Relaxed structures: AsP

Sheets with different numbers of (0001) layers were taken from layered AsP, stacked as in the bulk. Each sheet stands free in vacuum, and its atoms and in-plane lattice relaxed.

AsP (R-3m), relaxed in rVV10 (our DFT code):
{"group": "R-3m", "cell": {"a": 3.649, "c": 22.266}, "sites": [["As", "6c", 0, 0, 0.1039], ["P", "6c", 0, 0, 0.3813]]}

AsP (R-3m), relaxed in BEEF-vdW (VASP):
{"group": "R-3m", "cell": {"a": 3.58, "c": 23.66}, "sites": [["As", "6c", 0, 0, 0.0967], ["P", "6c", 0, 0, 0.3767]]}

A sheet of AsP (R-3m), 1 layer, relaxed in r2SCAN+D3(BJ) (our DFT code):
2
Lattice="3.423 0 0 -1.7115 2.9644 0 0 0 14.2488" pbc="T T F"
P 0 1.976 6.474
As 0 0 7.775

A sheet of AsP (R-3m), 1 layer, relaxed in rVV10 (our DFT code):
2
Lattice="3.4852 0 0 -1.7426 3.0183 0 0 0 14.2488" pbc="T T F"
P 0 2.012 6.462
As 0 0 7.787

A sheet of AsP (R-3m), 1 layer, relaxed in BEEF-vdW (VASP):
2
Lattice="3.4696 0 0 -1.7348 3.0047 0 0 0 14.2488" pbc="T T F"
P 0 2.003 6.466
As 0 0 7.783

A sheet of AsP (R-3m), 2 layers, relaxed in r2SCAN+D3(BJ) (our DFT code):
4
Lattice="3.4277 0 0 -1.7139 2.9685 0 0 0 18.3247" pbc="T T F"
P 0 1.979 6.081
As 0 0 7.38
As 1.714 0.989 10.945
P 0 1.979 12.244

A sheet of AsP (R-3m), 2 layers, relaxed in rVV10 (our DFT code):
4
Lattice="3.5026 0 0 -1.7513 3.0333 0 0 0 18.3247" pbc="T T F"
P 0 2.022 6.153
As 0 0 7.472
As 1.751 1.011 10.852
P 0 2.022 12.171

A sheet of AsP (R-3m), 2 layers, relaxed in BEEF-vdW (VASP):
4
Lattice="3.4731 0 0 -1.7365 3.0078 0 0 0 18.3247" pbc="T T F"
P 0 2.005 5.808
As 0 0 7.125
As 1.737 1.003 11.2
P 0 2.005 12.517

A sheet of AsP (R-3m), 3 layers, relaxed in r2SCAN+D3(BJ) (our DFT code):
6
Lattice="3.4908 0 0 -1.7454 3.0232 0 0 0 21.7002" pbc="T T F"
P 0 2.015 6.251
As 0 0 7.532
As 1.745 1.008 10.836
P 0 2.015 12.094
P 0 0 13.915
As 1.745 1.008 15.174

A sheet of AsP (R-3m), 3 layers, relaxed in rVV10 (our DFT code):
6
Lattice="3.5723 0 0 -1.7862 3.0937 0 0 0 21.7002" pbc="T T F"
P 0 2.062 6.265
As 0 0 7.56
As 1.786 1.031 10.61
P 0 2.062 11.883
P 0 0 14.101
As 1.786 1.031 15.381

A sheet of AsP (R-3m), 3 layers, relaxed in BEEF-vdW (VASP):
6
Lattice="3.5375 0 0 -1.7688 3.0636 0 0 0 21.7002" pbc="T T F"
P 0 2.042 6.002
As 0 0 7.302
As 1.769 1.021 10.82
P 0 2.042 12.097
P 0 0 14.151
As 1.769 1.021 15.429
